Relaxed structures: SnGe3Si2N8

In SnGe3Si2N8, every Sn atom was replaced by Zr, Hf or Pb. Each began in the structure of SnGe3Si2N8, and the atoms and the lattice relaxed within its symmetry.

SnGe3Si2N8 (Pm), relaxed in PBE (VASP):
{"group": "Pm", "cell": {"a": 8.036, "b": 3.1, "c": 8.134, "beta": 119.06}, "sites": [["Ge", "1a", 0.1617, 0, 0.7626], ["Ge", "1b", 0.4043, 0.5, 0.1762], ["Ge", "1b", 0.8396, 0.5, 0.2481], ["N", "1a", 0.3137, 0, 0.6488], ["N", "1a", 0.3277, 0, 0.0268], ["N", "1a", 0.7049, 0, 0.6431], ["N", "1a", 0.9842, 0, 0.3119], ["N", "1b", 0.0156, 0.5, 0.6958], ["N", "1b", 0.2959, 0.5, 0.3389], ["N", "1b", 0.6684, 0.5, 0.3385], ["N", "1b", 0.6895, 0.5, 0.9952], ["Si", "1a", 0.2305, 0, 0.4072], ["Si", "1b", 0.7662, 0.5, 0.5815], ["Sn", "1a", 0.598, 0, 0.8253]]}
